Orthorhombic BaSrHf2O6 from first principles

BaSrHf2O6 was modelled from SrHfO3 (P4/mbm) by making a 2 + 2 superlattice of Sr and Ba (100) planes (on the ordered crystal's own axes).

How was it computed?
PBEsol: plane-wave DFT (VASP), gave the structure
HSE06+D3(BJ)-ATM: hybrid DFT (our DFT code), at the PBEsol geometry
SevenNet-l3i5: machine-learned potential, relaxed for itself

Computing times, on virtual CPUs of a shared Intel Xeon (Granite Rapids) server
Method | k-points | One run
PBEsol (VASP) | 5×4×2 | not given
r2SCAN+D3(BJ) (our DFT code) | 5×4×2 | 3 min on 1 CPU
HSE06+D3(BJ)-ATM (our DFT code) | 3×2×1 | 3.6 min on 1 CPU
SevenNet-l3i5 | n/a | under 1 s on 1 CPU
One run is the wall time to compute the 20-atom cell from scratch, at fixed geometry with those k-points, plus any analysis of its bands, orbitals and charges, which differs between methods.

The HSE06+D3(BJ)-ATM k-mesh misses a band edge, which was reached by a step of 0.09 eV along the PBEsol bands.

Where are the atoms?
data_BaSrHf2O6
_symmetry_space_group_name_H-M 'Pmc21'
_symmetry_Int_Tables_number 26
_cell_length_a 4.14
_cell_length_b 11.603
_cell_length_c 5.81
_cell_angle_alpha 90
_cell_angle_beta 90
_cell_angle_gamma 90
loop_
_atom_site_label
_atom_site_fract_x
_atom_site_fract_y
_atom_site_fract_z
O1 0.5 0.2395 0.2238
O2 0.5 0.7324 0.2223
O3 0 0.1317 0.5001
O4 0 0.3824 0.0054
O5 0.5 0.0078 0.7622
O6 0.5 0.4763 0.3013
Ba1 0 0.1261 0.9977
Sr1 0 0.3731 0.4888
Hf1 0.5 0.1281 0.4972
Hf2 0.5 0.3794 0.0011

What is known of its stability?
At 0 K, SevenNet-l3i5 finds it unstable, with imaginary vibration in a supercell of 80 atoms (down to 76i cm⁻¹).

What does the calculation predict?
Band gap (eV): PBEsol gives 3.57, HSE06+D3(BJ)-ATM gives 5.28
Formation energy (eV/atom): PBEsol gives −3.486, SevenNet-l3i5 gives −3.377
Volume per atom (Å³): PBEsol gives 13.96, SevenNet-l3i5 gives 14.45
Bulk modulus (GPa): SevenNet-l3i5 gives 150

In PBEsol the gap is indirect; the valence edge is mainly O p; the conduction edge is mainly Hf d.